Computed properties of Ac2La4O8IBr (I4/mmm)

This crystal was derived from AcLa2O4I (P4/mmm) by replacing 50% of the I by Br in an ordered pattern.

Method
The geometry is from HSE06 (VASP, 520 eV cutoff) under symmetry constraints. Values from r2SCAN (VASP) and the machine-learned potential SevenNet-l3i5 follow a separate relaxation.

Computing times, on virtual CPUs of a shared Intel Xeon server
Method | k-points | One run
HSE06 (VASP) | 2×2×2 | 7.2 min on 16 CPUs
r2SCAN (VASP) | 4×4×4 | 5.3 min on 8 CPUs
MS0 (VASP) | 4×4×4 | 9.5 min on 4 CPUs
DD-r2SCANH (VASP) | 2×2×2 | 2.8 min on 16 CPUs
SevenNet-l3i5 | n/a | under 1 s on 1 CPU
One run is the wall time to compute the 16-atom cell from scratch, at fixed geometry with those k-points, plus any analysis of its bands, orbitals and charges, which differs between methods. One run of DD-r2SCANH (VASP) leaves out the run for its permittivity. Semilocal runs correct the energies, forces and stresses of HSE06 (VASP) for a coarse k-mesh, and a single run's time leaves them out.

Spin-orbit coupling is left out of the properties listed below, though the crystal holds Ac and I. The formation energy's elemental references include the Br2 molecule and the I2 molecule. The HSE06 k-mesh is coarse, which can put its gap about 0.1 eV off.

Structure
The crystal is tetragonal (I4/mmm). Its primitive cell in extended XYZ format, in Å:
16
Lattice="-4.1649 4.1649 0 -4.1649 -4.1649 0 4.1649 0 9.86" pbc="T T T"
O -4.165 -2.082 1.555
O -4.164 2.082 1.555
O 0 2.082 8.305
O 0 -2.082 8.305
O -6.247 0 1.555
O -2.082 0 1.555
O 2.082 0 8.305
O -2.082 0 8.305
Br -2.082 -2.082 4.93
I -2.082 2.082 4.93
La 0 0 2.546
La -4.165 0 2.546
La 0 0 7.314
La -4.165 0 7.314
Ac -2.082 -2.082 0.001
Ac -2.082 -2.082 9.859

Properties
Property | HSE06 | r2SCAN | SevenNet-l3i5
Band gap (eV) | 4.09 | 3.24 | n/a
Formation energy (eV/atom) | −3.387 | −3.554 | −3.270
Volume per atom (Å³) | 21.38 | 21.29 | 21.57
Bulk modulus (GPa) | n/a | n/a | 60
Harmonic-mean electron mass (m_e) | n/a | 1.557 | n/a

In HSE06 the gap is indirect. PBEsol in the program VASP disagrees on the harmonic-mean electron mass, giving 0.447 m_e.

Stability
At 0 K, SevenNet-l3i5 finds no imaginary vibration in a supercell of 64 atoms.